Relaxed structures: AlB7N6P2

Hydrostatic pressure was applied to AlB7N6P2. The atoms and the lattice relaxed at each pressure.

AlB7N6P2 (Pm), at 0.5 GPa, relaxed in PBE+D3(BJ) (VASP):
{"group": "Pm", "cell": {"a": 4.329, "b": 2.563, "c": 16.66, "beta": 94.54}, "sites": [["Al", "1a", 0.3218, 0, 0.3445], ["B", "1a", 0.0706, 0, 0.9567], ["B", "1a", 0.1695, 0, 0.5564], ["B", "1a", 0.664, 0, 0.7621], ["B", "1b", 0.1636, 0.5, 0.7617], ["B", "1b", 0.2611, 0.5, 0.1471], ["B", "1b", 0.5707, 0.5, 0.957], ["B", "1b", 0.7064, 0.5, 0.5622], ["N", "1a", 0.2589, 0, 0.144], ["N", "1a", 0.3287, 0, 0.7612], ["N", "1a", 0.7357, 0, 0.9571], ["N", "1a", 0.8605, 0, 0.5779], ["N", "1b", 0.2354, 0.5, 0.956], ["N", "1b", 0.8288, 0.5, 0.7621], ["P", "1b", 0.35, 0.5, 0.4887], ["P", "1b", 0.8079, 0.5, 0.3052]]}

AlB7N6P2 (Pm), at 1 GPa, relaxed in PBE+D3(BJ) (VASP):
{"group": "Pm", "cell": {"a": 4.325, "b": 2.562, "c": 16.412, "beta": 94.54}, "sites": [["Al", "1a", 0.318, 0, 0.3423], ["B", "1a", 0.0714, 0, 0.9574], ["B", "1a", 0.1669, 0, 0.5567], ["B", "1a", 0.6668, 0, 0.7625], ["B", "1b", 0.1663, 0.5, 0.7621], ["B", "1b", 0.2644, 0.5, 0.1475], ["B", "1b", 0.5715, 0.5, 0.9577], ["B", "1b", 0.7036, 0.5, 0.5625], ["N", "1a", 0.2602, 0, 0.1437], ["N", "1a", 0.3313, 0, 0.7614], ["N", "1a", 0.7365, 0, 0.9579], ["N", "1a", 0.8577, 0, 0.5784], ["N", "1b", 0.2361, 0.5, 0.9565], ["N", "1b", 0.8315, 0.5, 0.7625], ["P", "1b", 0.3471, 0.5, 0.4879], ["P", "1b", 0.8042, 0.5, 0.3029]]}

AlB7N6P2 (Pm), at 1.5 GPa, relaxed in PBE+D3(BJ) (VASP):
{"group": "Pm", "cell": {"a": 4.322, "b": 2.56, "c": 16.179, "beta": 94.76}, "sites": [["Al", "1a", 0.3103, 0, 0.34], ["B", "1a", 0.0736, 0, 0.9582], ["B", "1a", 0.162, 0, 0.5567], ["B", "1a", 0.6696, 0, 0.7629], ["B", "1b", 0.1691, 0.5, 0.7624], ["B", "1b", 0.2769, 0.5, 0.1485], ["B", "1b", 0.5737, 0.5, 0.9585], ["B", "1b", 0.6988, 0.5, 0.5624], ["N", "1a", 0.264, 0, 0.1438], ["N", "1a", 0.3341, 0, 0.7615], ["N", "1a", 0.7387, 0, 0.9588], ["N", "1a", 0.8529, 0, 0.5786], ["N", "1b", 0.2383, 0.5, 0.9572], ["N", "1b", 0.8344, 0.5, 0.7629], ["P", "1b", 0.341, 0.5, 0.4869], ["P", "1b", 0.7963, 0.5, 0.3006]]}
